Relaxed structures: Pb4CdSTe4

In Pb4CdSTe4, every Cd atom was replaced by Sn or Hg. Each began in the structure of Pb4CdSTe4, and the atoms and the lattice relaxed within its symmetry.

Pb4CdSTe4 (R3m), relaxed in PBEsol (our DFT code):
{"group": "R3m", "cell": {"a": 4.42, "c": 53.862}, "sites": [["Cd", "3a", 0, 0, 0.7027], ["Pb", "3a", 0, 0, 0.1026], ["Pb", "3a", 0, 0, 0.303], ["Pb", "3a", 0, 0, 0.4933], ["Pb", "3a", 0, 0, 0.8983], ["S", "3a", 0, 0, 0.798], ["Te", "3a", 0, 0, 0.0059], ["Te", "3a", 0, 0, 0.196], ["Te", "3a", 0, 0, 0.3994], ["Te", "3a", 0, 0, 0.6008]]}

Pb4CdSTe4 (R3m), relaxed in LDA (CP2K):
{"group": "R3m", "cell": {"a": 4.372, "c": 53.08}, "sites": [["Cd", "3a", 0, 0, 0.2973], ["Pb", "3a", 0, 0, 0.1018], ["Pb", "3a", 0, 0, 0.5065], ["Pb", "3a", 0, 0, 0.6975], ["Pb", "3a", 0, 0, 0.8969], ["S", "3a", 0, 0, 0.2017], ["Te", "3a", 0, 0, 0.3995], ["Te", "3a", 0, 0, 0.6], ["Te", "3a", 0, 0, 0.8041], ["Te", "3a", 0, 0, 0.9947]]}

Pb4SnSTe4 (R3m), relaxed in PBEsol (our DFT code):
{"group": "R3m", "cell": {"a": 4.457, "c": 54.541}, "sites": [["Pb", "3a", 0, 0, 0.1046], ["Pb", "3a", 0, 0, 0.3012], ["Pb", "3a", 0, 0, 0.4942], ["Pb", "3a", 0, 0, 0.8978], ["S", "3a", 0, 0, 0.7991], ["Sn", "3a", 0, 0, 0.7028], ["Te", "3a", 0, 0, 0.0028], ["Te", "3a", 0, 0, 0.1959], ["Te", "3a", 0, 0, 0.4022], ["Te", "3a", 0, 0, 0.5993]]}

Pb4SnSTe4 (R3m), relaxed in r2SCAN (our DFT code):
{"group": "R3m", "cell": {"a": 4.517, "c": 55.395}, "sites": [["Pb", "3a", 0, 0, 0.1015], ["Pb", "3a", 0, 0, 0.5049], ["Pb", "3a", 0, 0, 0.6982], ["Pb", "3a", 0, 0, 0.895], ["S", "3a", 0, 0, 0.2018], ["Sn", "3a", 0, 0, 0.2968], ["Te", "3a", 0, 0, 0.4012], ["Te", "3a", 0, 0, 0.5985], ["Te", "3a", 0, 0, 0.8045], ["Te", "3a", 0, 0, 0.9978]]}

Pb4SnSTe4 (R3m), relaxed in LDA (CP2K):
{"group": "R3m", "cell": {"a": 4.403, "c": 53.825}, "sites": [["Pb", "3a", 0, 0, 0.1053], ["Pb", "3a", 0, 0, 0.3012], ["Pb", "3a", 0, 0, 0.4946], ["Pb", "3a", 0, 0, 0.898], ["S", "3a", 0, 0, 0.7989], ["Sn", "3a", 0, 0, 0.7031], ["Te", "3a", 0, 0, 0.0021], ["Te", "3a", 0, 0, 0.1956], ["Te", "3a", 0, 0, 0.4024], ["Te", "3a", 0, 0, 0.5988]]}

Pb4HgSTe4 (R3m), unstable to distortion according to a learned potential, relaxed in r2SCAN (our DFT code):
{"group": "R3m", "cell": {"a": 4.488, "c": 54.593}, "sites": [["Hg", "3a", 0, 0, 0.2968], ["Pb", "3a", 0, 0, 0.1013], ["Pb", "3a", 0, 0, 0.5061], ["Pb", "3a", 0, 0, 0.6968], ["Pb", "3a", 0, 0, 0.8972], ["S", "3a", 0, 0, 0.2022], ["Te", "3a", 0, 0, 0.3997], ["Te", "3a", 0, 0, 0.6003], ["Te", "3a", 0, 0, 0.8042], ["Te", "3a", 0, 0, 0.9953]]}

Pb4HgSTe4 (R3m), unstable to distortion according to a learned potential, relaxed in LDA (CP2K):
{"group": "R3m", "cell": {"a": 4.379, "c": 52.971}, "sites": [["Hg", "3a", 0, 0, 0.2972], ["Pb", "3a", 0, 0, 0.1018], ["Pb", "3a", 0, 0, 0.5066], ["Pb", "3a", 0, 0, 0.6973], ["Pb", "3a", 0, 0, 0.8969], ["S", "3a", 0, 0, 0.2017], ["Te", "3a", 0, 0, 0.3997], ["Te", "3a", 0, 0, 0.5996], ["Te", "3a", 0, 0, 0.8042], ["Te", "3a", 0, 0, 0.9952]]}
